Crystal record: Na3Ag3CoO4 (P63mc)

The starting structure is that of Na6MnO4 (P63mc), with Mn replaced by Co, and the Na on one of its sites replaced by Ag.

VASP relaxed the atoms and the lattice in PBE+U, with PBE PAW potentials (O, Na_pv, Co, Ag), a 520 eV cutoff, Gaussian smearing of 0.05 eV, U = 3.32 eV on Co d and 4×4×4 k-points along the computed cell's own vectors. r2SCAN was run once at that geometry, with no U, from the same starting spins. The spins are collinear and spin–orbit coupling is left out, so no moment has an orbital part. An atom's moment is the part within a sphere round it, so the atoms' moments needn't add up to the cell's. In a test, such moments on V to Ni lay typically 0.2 to 0.4 μB from measured ordered moments. In a test, a search of spin orders like the one below ended with antiparallel spins for three in four known antiferromagnets, and with parallel ones for seven in eight ferromagnets.

Computing times, on virtual CPUs of a shared Intel Xeon server
Method | k-points | Work | Runs | Total CPU time
PBE+U (VASP) | 4×4×4 | 1 cell of 22 atoms, relaxed | 6 | 4.1 h
r2SCAN (VASP) | 4×4×4 | 1 cell of 22 atoms, fixed geometry | 1 | 59 min
A total includes any relaxation, mostly from another method's geometry, and further runs for band edges, spin states, other properties or references, whose cells and meshes can differ.

A machine-learned potential finds that the relaxed structure, once disturbed, distorts and gains about 70 meV per atom or more. In a metal, r2SCAN tends to overstate moments. The PBE+U formation energy is against the pure elements, each relaxed by the same method but with no U on Co. It includes the fitted corrections of Wang et al. (2021) that the Materials Project uses: −0.687 eV for each O and −1.638 eV for each Co. In a test on known compounds, such values lay typically 0.05 eV per atom from measured enthalpies, and over 0.18 in one case of ten. It doesn't show whether the crystal is stable against other compounds.

The crystal is hexagonal (P63mc). Its 22-atom cell in JSON:
{"lattice_angstrom": [[7.7113, 0.0, 0.0], [-3.8556, 6.6782, 0.0], [0.0, 0.0, 6.1221]], "species": ["O", "O", "O", "O", "O", "O", "O", "O", "Na", "Na", "Na", "Na", "Na", "Na", "Co", "Co", "Ag", "Ag", "Ag", "Ag", "Ag", "Ag"], "fractional": [[0.6667, 0.3333, 0.9341], [0.3333, 0.6667, 0.4341], [0.1858, 0.8142, 0.8469], [0.3715, 0.1858, 0.3469], [0.8142, 0.6285, 0.3469], [0.1858, 0.3715, 0.8469], [0.6285, 0.8142, 0.8469], [0.8142, 0.1858, 0.3469], [0.1436, 0.8564, 0.4701], [0.2872, 0.1436, 0.9701], [0.8564, 0.7128, 0.9701], [0.8564, 0.1436, 0.9701], [0.7128, 0.8564, 0.4701], [0.1436, 0.2872, 0.4701], [0.6667, 0.3333, 0.2619], [0.3333, 0.6667, 0.7619], [0.5417, 0.0835, 0.6487], [0.4583, 0.5417, 0.1487], [0.9165, 0.4583, 0.6487], [0.5417, 0.4583, 0.6487], [0.0835, 0.5417, 0.1487], [0.4583, 0.9165, 0.1487]]}

Spin moments in μB, in the same order of atoms:
PBE+U: 0.03 −0.03 −0.06 0.06 0.06 −0.06 −0.06 0.06 0.00 0.00 0.00 0.00 0.00 0.00 2.59 −2.59 0.00 0.00 0.00 0.00 0.00 0.00
r2SCAN: 0.08 −0.08 −0.11 0.11 0.11 −0.11 −0.11 0.11 0.00 0.00 0.00 0.00 0.00 0.00 2.60 −2.59 0.00 0.00 0.00 0.00 0.00 0.00

Property | Method and value
Net spin moment of the 22-atom cell | PBE+U gives 0.00 μB, r2SCAN gives 0.00 μB
Formation energy | PBE+U gives −0.866 eV/atom
Volume | PBE+U gives 14.33 Å³ per atom

In PBE+U the state given has antiparallel spins that cancel, and no gap or one of under 0.1 eV. Its spins started with sizes of 4 μB on Co. The crystal was first relaxed from a start with parallel spins, and one other pattern of signs was then tried at that geometry. That lay 3 meV per atom of Co below the first state, so it was relaxed in its turn and is the one given. The first had parallel spins, with a net moment of 6.03 μB for this cell. So small a difference leaves the true order open. The relaxation kept the symmetry of the atoms and their starting spins. Any distortions of under 0.02 Å were then averaged out.